Relaxed structures: K2ReCl6

In K2ReCl6, every K atom was replaced by Rb, Ag or Cs. Each began in the structure of K2ReCl6, and the atoms and the lattice relaxed within its symmetry.

K2ReCl6 (Fm-3m), spin-polarized, not the ground state, unstable to distortion according to a learned potential, relaxed in r2SCAN (VASP):
{"group": "Fm-3m", "cell": {"a": 9.848}, "sites": [["Cl", "24e", 0, 0, 0.2401], ["K", "8c", 0.25, 0.25, 0.25], ["Re", "4a", 0, 0, 0]]}

K2ReCl6 (Fm-3m), spin-polarized, not the ground state, unstable to distortion according to a learned potential, relaxed in SCAN (GPAW):
{"group": "Fm-3m", "cell": {"a": 9.748}, "sites": [["Cl", "24e", 0, 0, 0.2411], ["K", "8c", 0.25, 0.25, 0.25], ["Re", "4a", 0, 0, 0]]}

Rb2ReCl6 (Fm-3m), spin-polarized, relaxed in r2SCAN (VASP):
{"group": "Fm-3m", "cell": {"a": 10.024}, "sites": [["Cl", "24e", 0, 0, 0.2363], ["Rb", "8c", 0.25, 0.25, 0.25], ["Re", "4a", 0, 0, 0]]}

Rb2ReCl6 (Fm-3m), spin-polarized, relaxed in SCAN (GPAW):
{"group": "Fm-3m", "cell": {"a": 9.921}, "sites": [["Cl", "24e", 0, 0, 0.2375], ["Rb", "8c", 0.25, 0.25, 0.25], ["Re", "4a", 0, 0, 0]]}

Rb2ReCl6 (Fm-3m), spin-polarized, relaxed in HSE06 (VASP):
{"group": "Fm-3m", "cell": {"a": 10.184}, "sites": [["Cl", "24e", 0, 0, 0.2316], ["Rb", "8c", 0.25, 0.25, 0.25], ["Re", "4a", 0, 0, 0]]}

Ag2ReCl6 (Fm-3m), spin-polarized, unstable to distortion according to a learned potential, relaxed in PBEsol (VASP):
{"group": "Fm-3m", "cell": {"a": 9.319}, "sites": [["Ag", "8c", 0.25, 0.25, 0.25], ["Cl", "24e", 0, 0, 0.2493], ["Re", "4a", 0, 0, 0]]}

Ag2ReCl6 (Fm-3m), spin-polarized, unstable to distortion according to a learned potential, relaxed in SCAN (GPAW):
{"group": "Fm-3m", "cell": {"a": 9.388}, "sites": [["Ag", "8c", 0.25, 0.25, 0.25], ["Cl", "24e", 0, 0, 0.248], ["Re", "4a", 0, 0, 0]]}

Cs2ReCl6 (Fm-3m), spin-polarized, relaxed in SCAN (GPAW):
{"group": "Fm-3m", "cell": {"a": 10.234}, "sites": [["Cl", "24e", 0, 0, 0.2308], ["Cs", "8c", 0.25, 0.25, 0.25], ["Re", "4a", 0, 0, 0]]}

Cs2ReCl6 (Fm-3m), spin-polarized, relaxed in HSE06 (VASP):
{"group": "Fm-3m", "cell": {"a": 10.519}, "sites": [["Cl", "24e", 0, 0, 0.2245], ["Cs", "8c", 0.25, 0.25, 0.25], ["Re", "4a", 0, 0, 0]]}

Rb2ReCl6 (Fm-3m), held on the lattice of K2ReCl6, spin-polarized, relaxed in r2SCAN (VASP):
{"group": "Fm-3m", "cell": {"a": 9.847}, "sites": [["Cl", "24e", 0, 0, 0.24], ["Rb", "8c", 0.25, 0.25, 0.25], ["Re", "4a", 0, 0, 0]]}

Rb2ReCl6 (Fm-3m), held on the lattice of K2ReCl6, spin-polarized, relaxed in PBEsol (VASP):
{"group": "Fm-3m", "cell": {"a": 9.775}, "sites": [["Cl", "24e", 0, 0, 0.2403], ["Rb", "8c", 0.25, 0.25, 0.25], ["Re", "4a", 0, 0, 0]]}

Rb2ReCl6 (Fm-3m), held on the lattice of K2ReCl6, spin-polarized, relaxed in SCAN (GPAW):
{"group": "Fm-3m", "cell": {"a": 9.747}, "sites": [["Cl", "24e", 0, 0, 0.2411], ["Rb", "8c", 0.25, 0.25, 0.25], ["Re", "4a", 0, 0, 0]]}

Rb2ReCl6 (Fm-3m), held on the lattice of K2ReCl6, spin-polarized, relaxed in HSE06 (VASP):
{"group": "Fm-3m", "cell": {"a": 9.995}, "sites": [["Cl", "24e", 0, 0, 0.2355], ["Rb", "8c", 0.25, 0.25, 0.25], ["Re", "4a", 0, 0, 0]]}
